Y6Zn3HgIn2 (I4mm)

This crystal was modelled from Y3Zn2Ga (P4/mmm) by replacing Ga by In, then replacing 25% of the Zn by Hg in an ordered pattern.

Method
Our DFT code relaxed the cell in r2SCAN, with our DFT code's soft PAW datasets, plane waves to 500 eV, Gaussian smearing of 0.1 eV. A copy was also relaxed with PBEsol (our DFT code) and the machine-learned potential PET-OMat-S.

Computing times, on virtual CPUs of a shared AMD EPYC server
Method | k-points | One run
r2SCAN (our DFT code) | 6×6×6 | 2.1 min on 1 CPU
r2SCAN (VASP) | 6×6×6 | not given
PBEsol (our DFT code) | 6×6×6 | 74 s on 1 CPU
r2SCAN+SOC (our DFT code) | 6×6×6 | 1.9 min on 4 CPUs
PET-OMat-S | n/a | under 1 s on 1 CPU
One run is the wall time to compute the 12-atom cell from scratch, at fixed geometry with those k-points, plus any analysis of its bands, orbitals and charges, which differs between methods.

The density of states is a broadened average over interpolated bands, and can be 20% or more from the value at the Fermi level itself.

Properties
Property | r2SCAN | PBEsol | PET-OMat-S
Formation energy (eV/atom) | −0.515 | −0.470 | −0.448
Volume per atom (Å³) | 24.41 | 23.54 | 24.67
Bulk modulus (GPa) | n/a | 68 | 58
Density of states within 0.4 eV of E_F (states/eV per atom) | 0.66 | 0.76 | n/a
Shear modulus (GPa) | n/a | 34 | 28
Debye temperature from elasticity (K) | n/a | 259 | 238

It has no band gap in r2SCAN, and the states at the Fermi level are mainly Y d.

Stability
At 0 K, r2SCAN finds no imaginary vibration at the zone centre. Its r2SCAN energy of mixing from Y3Zn2In and Y3Hg2In in the P4/mmm structure is +5 meV/atom.

Structure
data_Y6Zn3HgIn2
_symmetry_space_group_name_H-M 'I4mm'
_symmetry_Int_Tables_number 107
_cell_length_a 5.086
_cell_length_b 5.086
_cell_length_c 22.646
_cell_angle_alpha 90
_cell_angle_beta 90
_cell_angle_gamma 90
loop_
_atom_site_label
_atom_site_fract_x
_atom_site_fract_y
_atom_site_fract_z
Hg1 0 0 0.0764
Zn1 0 0 0.5766
Zn2 0 0 0.4218
Zn3 0 0 0.9207
In1 0 0 0.2521
In2 0 0 0.7517
Y1 0 0.5 0.4969
Y2 0 0.5 0.1611
Y3 0 0.5 0.3423